Relaxed structures: ZrTiSi4

Biaxial strain was applied to ZrTiSi4 in the (010) plane. Positive strain is tensile. Indices refer to the conventional cell of the ordered crystal (F222). The atoms and the rest of the lattice relaxed, so that the only stress is the imposed one.

ZrTiSi4 (F222), relaxed in optB86b-vdW (VASP):
{"group": "F222", "cell": {"a": 4.96, "b": 8.49, "c": 8.788}, "sites": [["Si", "8f", 0, 0.1604, 0], ["Si", "8i", 0.25, 0.0933, 0.25], ["Ti", "4d", 0.25, 0.25, 0.75], ["Zr", "4b", 0, 0, 0.5]]}

ZrTiSi4 (F222), relaxed in MS2 (VASP):
{"group": "F222", "cell": {"a": 4.945, "b": 8.47, "c": 8.747}, "sites": [["Si", "8f", 0, 0.16, 0], ["Si", "8i", 0.25, 0.0935, 0.25], ["Ti", "4d", 0.25, 0.25, 0.75], ["Zr", "4b", 0, 0, 0.5]]}

ZrTiSi4 (F222), -1.6% biaxial strain in the (010) plane, relaxed in r2SCAN (VASP):
{"group": "F222", "cell": {"a": 4.871, "b": 8.524, "c": 8.633}, "sites": [["Si", "8f", 0, 0.1605, 0], ["Si", "8i", 0.25, 0.0956, 0.25], ["Ti", "4d", 0.25, 0.25, 0.75], ["Zr", "4b", 0, 0, 0.5]]}

ZrTiSi4 (F222), -1.6% biaxial strain in the (010) plane, relaxed in PBEsol (GPAW):
{"group": "F222", "cell": {"a": 4.844, "b": 8.451, "c": 8.607}, "sites": [["Si", "8f", 0, 0.1621, 0], ["Si", "8i", 0.25, 0.0929, 0.25], ["Ti", "4d", 0.25, 0.25, 0.75], ["Zr", "4b", 0, 0, 0.5]]}

ZrTiSi4 (F222), -1.6% biaxial strain in the (010) plane, relaxed in optB86b-vdW (VASP):
{"group": "F222", "cell": {"a": 4.879, "b": 8.53, "c": 8.647}, "sites": [["Si", "8f", 0, 0.1619, 0], ["Si", "8i", 0.25, 0.0937, 0.25], ["Ti", "4d", 0.25, 0.25, 0.75], ["Zr", "4b", 0, 0, 0.5]]}

ZrTiSi4 (F222), -1.6% biaxial strain in the (010) plane, relaxed in PBE (CP2K):
{"group": "F222", "cell": {"a": 4.887, "b": 8.544, "c": 8.667}, "sites": [["Si", "8f", 0, 0.1616, 0], ["Si", "8i", 0.25, 0.0943, 0.25], ["Ti", "4d", 0.25, 0.25, 0.75], ["Zr", "4b", 0, 0, 0.5]]}

ZrTiSi4 (F222), -0.8% biaxial strain in the (010) plane, relaxed in r2SCAN (VASP):
{"group": "F222", "cell": {"a": 4.911, "b": 8.506, "c": 8.703}, "sites": [["Si", "8f", 0, 0.1596, 0], ["Si", "8i", 0.25, 0.0954, 0.25], ["Ti", "4d", 0.25, 0.25, 0.75], ["Zr", "4b", 0, 0, 0.5]]}

ZrTiSi4 (F222), -0.8% biaxial strain in the (010) plane, relaxed in PBEsol (GPAW):
{"group": "F222", "cell": {"a": 4.883, "b": 8.432, "c": 8.677}, "sites": [["Si", "8f", 0, 0.1613, 0], ["Si", "8i", 0.25, 0.0928, 0.25], ["Ti", "4d", 0.25, 0.25, 0.75], ["Zr", "4b", 0, 0, 0.5]]}

ZrTiSi4 (F222), -0.8% biaxial strain in the (010) plane, relaxed in optB86b-vdW (VASP):
{"group": "F222", "cell": {"a": 4.918, "b": 8.509, "c": 8.718}, "sites": [["Si", "8f", 0, 0.1612, 0], ["Si", "8i", 0.25, 0.0935, 0.25], ["Ti", "4d", 0.25, 0.25, 0.75], ["Zr", "4b", 0, 0, 0.5]]}

ZrTiSi4 (F222), -0.8% biaxial strain in the (010) plane, relaxed in PBE (CP2K):
{"group": "F222", "cell": {"a": 4.927, "b": 8.523, "c": 8.737}, "sites": [["Si", "8f", 0, 0.1609, 0], ["Si", "8i", 0.25, 0.0941, 0.25], ["Ti", "4d", 0.25, 0.25, 0.75], ["Zr", "4b", 0, 0, 0.5]]}

ZrTiSi4 (F222), +0.8% biaxial strain in the (010) plane, relaxed in r2SCAN (VASP):
{"group": "F222", "cell": {"a": 4.99, "b": 8.475, "c": 8.844}, "sites": [["Si", "8f", 0, 0.1581, 0], ["Si", "8i", 0.25, 0.0951, 0.25], ["Ti", "4d", 0.25, 0.25, 0.75], ["Zr", "4b", 0, 0, 0.5]]}

ZrTiSi4 (F222), +0.8% biaxial strain in the (010) plane, relaxed in PBEsol (GPAW):
{"group": "F222", "cell": {"a": 4.962, "b": 8.397, "c": 8.817}, "sites": [["Si", "8f", 0, 0.16, 0], ["Si", "8i", 0.25, 0.0924, 0.25], ["Ti", "4d", 0.25, 0.25, 0.75], ["Zr", "4b", 0, 0, 0.5]]}

ZrTiSi4 (F222), +0.8% biaxial strain in the (010) plane, relaxed in optB86b-vdW (VASP):
{"group": "F222", "cell": {"a": 4.998, "b": 8.473, "c": 8.858}, "sites": [["Si", "8f", 0, 0.1598, 0], ["Si", "8i", 0.25, 0.0931, 0.25], ["Ti", "4d", 0.25, 0.25, 0.75], ["Zr", "4b", 0, 0, 0.5]]}

ZrTiSi4 (F222), +0.8% biaxial strain in the (010) plane, relaxed in PBE (CP2K):
{"group": "F222", "cell": {"a": 5.007, "b": 8.486, "c": 8.878}, "sites": [["Si", "8f", 0, 0.1595, 0], ["Si", "8i", 0.25, 0.0937, 0.25], ["Ti", "4d", 0.25, 0.25, 0.75], ["Zr", "4b", 0, 0, 0.5]]}

ZrTiSi4 (F222), +1.6% biaxial strain in the (010) plane, relaxed in r2SCAN (VASP):
{"group": "F222", "cell": {"a": 5.03, "b": 8.461, "c": 8.914}, "sites": [["Si", "8f", 0, 0.1575, 0], ["Si", "8i", 0.25, 0.095, 0.25], ["Ti", "4d", 0.25, 0.25, 0.75], ["Zr", "4b", 0, 0, 0.5]]}

ZrTiSi4 (F222), +1.6% biaxial strain in the (010) plane, relaxed in PBEsol (GPAW):
{"group": "F222", "cell": {"a": 5.001, "b": 8.381, "c": 8.887}, "sites": [["Si", "8f", 0, 0.1594, 0], ["Si", "8i", 0.25, 0.0922, 0.25], ["Ti", "4d", 0.25, 0.25, 0.75], ["Zr", "4b", 0, 0, 0.5]]}

ZrTiSi4 (F222), +1.6% biaxial strain in the (010) plane, relaxed in optB86b-vdW (VASP):
{"group": "F222", "cell": {"a": 5.037, "b": 8.456, "c": 8.929}, "sites": [["Si", "8f", 0, 0.1592, 0], ["Si", "8i", 0.25, 0.0929, 0.25], ["Ti", "4d", 0.25, 0.25, 0.75], ["Zr", "4b", 0, 0, 0.5]]}

ZrTiSi4 (F222), +1.6% biaxial strain in the (010) plane, relaxed in MS2 (VASP):
{"group": "F222", "cell": {"a": 5.024, "b": 8.441, "c": 8.886}, "sites": [["Si", "8f", 0, 0.1589, 0], ["Si", "8i", 0.25, 0.0932, 0.25], ["Ti", "4d", 0.25, 0.25, 0.75], ["Zr", "4b", 0, 0, 0.5]]}

ZrTiSi4 (F222), +1.6% biaxial strain in the (010) plane, relaxed in PBE (CP2K):
{"group": "F222", "cell": {"a": 5.046, "b": 8.469, "c": 8.949}, "sites": [["Si", "8f", 0, 0.1589, 0], ["Si", "8i", 0.25, 0.0935, 0.25], ["Ti", "4d", 0.25, 0.25, 0.75], ["Zr", "4b", 0, 0, 0.5]]}

ZrTiSi4 (F222), +1.6% biaxial strain in the (010) plane, other dimensions held, relaxed in r2SCAN (VASP):
{"group": "F222", "cell": {"a": 5.03, "b": 8.488, "c": 8.914}, "sites": [["Si", "8f", 0, 0.1575, 0], ["Si", "8i", 0.25, 0.0952, 0.25], ["Ti", "4d", 0.25, 0.25, 0.75], ["Zr", "4b", 0, 0, 0.5]]}

ZrTiSi4 (F222), +1.6% biaxial strain in the (010) plane, other dimensions held, relaxed in PBEsol (GPAW):
{"group": "F222", "cell": {"a": 5.001, "b": 8.413, "c": 8.887}, "sites": [["Si", "8f", 0, 0.1595, 0], ["Si", "8i", 0.25, 0.0924, 0.25], ["Ti", "4d", 0.25, 0.25, 0.75], ["Zr", "4b", 0, 0, 0.5]]}

ZrTiSi4 (F222), +1.6% biaxial strain in the (010) plane, other dimensions held, relaxed in optB86b-vdW (VASP):
{"group": "F222", "cell": {"a": 5.037, "b": 8.49, "c": 8.929}, "sites": [["Si", "8f", 0, 0.1593, 0], ["Si", "8i", 0.25, 0.0931, 0.25], ["Ti", "4d", 0.25, 0.25, 0.75], ["Zr", "4b", 0, 0, 0.5]]}

ZrTiSi4 (F222), +1.6% biaxial strain in the (010) plane, other dimensions held, relaxed in PBE (CP2K):
{"group": "F222", "cell": {"a": 5.046, "b": 8.503, "c": 8.949}, "sites": [["Si", "8f", 0, 0.159, 0], ["Si", "8i", 0.25, 0.0937, 0.25], ["Ti", "4d", 0.25, 0.25, 0.75], ["Zr", "4b", 0, 0, 0.5]]}
